KInSe2 (I-4m2)

This crystal was built from KInS2 (I-4m2) by replacing S by Se.

How was it computed?
r2SCAN: meta-GGA DFT (VASP), gave the structure
HSE06: hybrid DFT (VASP), at the r2SCAN geometry
PBEsol: plane-wave DFT (Quantum ESPRESSO), relaxed for itself
RPA@r2SCAN: random-phase approximation (VASP), at the r2SCAN geometry

Computing times, on virtual CPUs of a shared Intel Xeon server
Method | k-points | One run
r2SCAN (VASP) | 7×7×7 | not given
PBEsol (Quantum ESPRESSO) | 7×7×7 | 4.3 min on 1 CPU
TPSS (VASP) | 7×7×7 | not given
r2SCANh (VASP) | 4×4×4 | not given
HSE06 (VASP) | 4×4×4 | not given
RPA@r2SCAN (VASP) | n/a | not given
One run is the wall time to compute the 4-atom cell from scratch, at fixed geometry with those k-points, plus any analysis of its bands, orbitals and charges, which differs between methods. The RPA's time for a cell covers about twenty starts of its program, on the primitive cell and several k-meshes, which count as one run.

The RPA's numerical error is about 5 meV per atom in a crystal with a clear gap and 15 in one without, or at times three times that, so it doesn't resolve smaller differences.

Where are the atoms?
The crystal is tetragonal, I-4m2 (No. 119), with a = 4.058 Å, c = 14.396 Å. Its sites are Se 4e (0, 0, 0.3639); K 2a (0, 0, 0); In 2d (1/2, 0, 1/4).

What is known of its stability?
At 0 K, r2SCAN finds no imaginary vibration at the zone centre.

What does the calculation predict?
Property | Method and value
Band gap (eV) | r2SCAN gives 1.33, HSE06 gives 1.83, PBEsol gives 0.81
Formation energy (eV/atom) | r2SCAN gives −1.073, PBEsol gives −0.845, RPA@r2SCAN gives −1.051
Volume per atom (Å³) | r2SCAN gives 29.63, PBEsol gives 28.73
Bulk modulus (GPa) | PBEsol gives 30
Harmonic-mean electron mass (m_e) | r2SCAN gives 0.195, PBEsol gives 0.153
Harmonic-mean hole mass (m_e) | r2SCAN gives 1.01, PBEsol gives 0.91
Shear modulus (GPa) | PBEsol gives 13

In r2SCAN the gap is indirect; the valence edge is mainly Se p; the conduction edge is mainly In s, Se s and Se p. AK13 in the program VASP disagrees on the harmonic-mean electron mass, giving 0.387 m_e.